Crystal record: Nb2W2MoS10 (Cm)

The starting structure is that of WS2 (R3m), with 2/5 of the W replaced by Nb and 1/5 of the W replaced by Mo in one ordered arrangement.

Method
Structure relaxed by r2SCAN+D3(BJ) in our DFT code. Relaxed separately: rVV10 (our DFT code).

Computing times, on virtual CPUs of a shared Intel Xeon (Granite Rapids) server
Method | k-points | One run
r2SCAN+D3(BJ) (our DFT code) | 10×5×10 | 2.1 min on 12 CPUs
r2SCAN+D3(BJ) (VASP) | 10×5×10 | not given
rVV10 (our DFT code) | 10×5×10 | 2.8 min on 8 CPUs
r2SCAN+D3(BJ)-ATM (our DFT code) | 10×5×10 | 5.8 min on 2 CPUs
One run is the wall time to compute the 15-atom cell from scratch, at fixed geometry with those k-points, plus any analysis of its bands, orbitals and charges, which differs between methods.

The formation energy's elemental references include the S8 molecule. The density of states is a broadened average over interpolated bands, and can be 20% or more from the value at the Fermi level itself. The k-mesh alone can make changes of about 3% in the density of states, so its trend here is hardly resolved.

Properties
Formation energy (eV/atom): r2SCAN+D3(BJ) gives −1.124, rVV10 gives −1.021
Volume per atom (Å³): r2SCAN+D3(BJ) gives 18.35, rVV10 gives 19.00
Density of states within 0.4 eV of E_F (states/eV per atom): r2SCAN+D3(BJ) gives 0.33, rVV10 gives 0.39

It has no band gap in r2SCAN+D3(BJ), and the states at the Fermi level are mainly Nb d, W d and S p.

Structure
The crystal is monoclinic (Cm). Its primitive cell in fractional coordinates:
a, b, c = 3.246, 6.317, 13.683 Å; α, β, γ = 98.91°, 96.81°, 90°
S 0.8821 0.5032 0.7641
S 0.8473 0.9512 0.6947
S 0.284 0.312 0.568
S 0.2499 0.7518 0.4999
S 0.6859 0.1159 0.3718
S 0.6519 0.5554 0.3038
S 0.0835 0.9057 0.167
S 0.0488 0.3541 0.0975
S 0.4846 0.7142 0.9691
S 0.4507 0.1522 0.9013
Nb 0.5996 0.1975 0.1992
Nb 0.3984 0.7953 0.7968
Mo 0.7992 0.5965 0.5985
W 0.2018 0.4017 0.4036
W 0.001 0.0001 0.0021